Relaxed structures: AlNbN2Br2

Sheets with different numbers of (100) layers were taken from layered AlNbN2Br2, stacked as in the bulk. Indices refer to the conventional cell of the ordered crystal (Pm). Each sheet stands free in vacuum, and its atoms and in-plane lattice relaxed.

A sheet of AlNbN2Br2 (Pm), 1 layer, relaxed in PBE+D3(BJ) (VASP):
6
Lattice="3.2601 0 0 0 5.6727 0 0 0 15.6197" pbc="T T F"
Br 1.63 4.828 6.487
Br 0 1.985 6.635
Nb 0 5.599 8.518
Al 1.63 2.783 8.588
N 1.63 0.892 9.132
N 0 3.768 9.073

A sheet of AlNbN2Br2 (Pm), 2 layers, relaxed in PBE+D3(BJ) (VASP):
12
Lattice="3.2597 0 0 0 5.6682 0 0 0 21.2312" pbc="T T F"
Br 1.63 4.733 6.466
Br 0 1.894 6.616
Nb 0 5.508 8.493
Al 1.63 2.692 8.575
N 1.63 0.803 9.103
N 0 3.675 9.052
Br 1.63 4.416 12.132
Br 0 1.58 12.259
Al 1.63 2.384 14.219
Nb 0 5.195 14.152
N 0 3.363 14.706
N 1.63 0.496 14.761
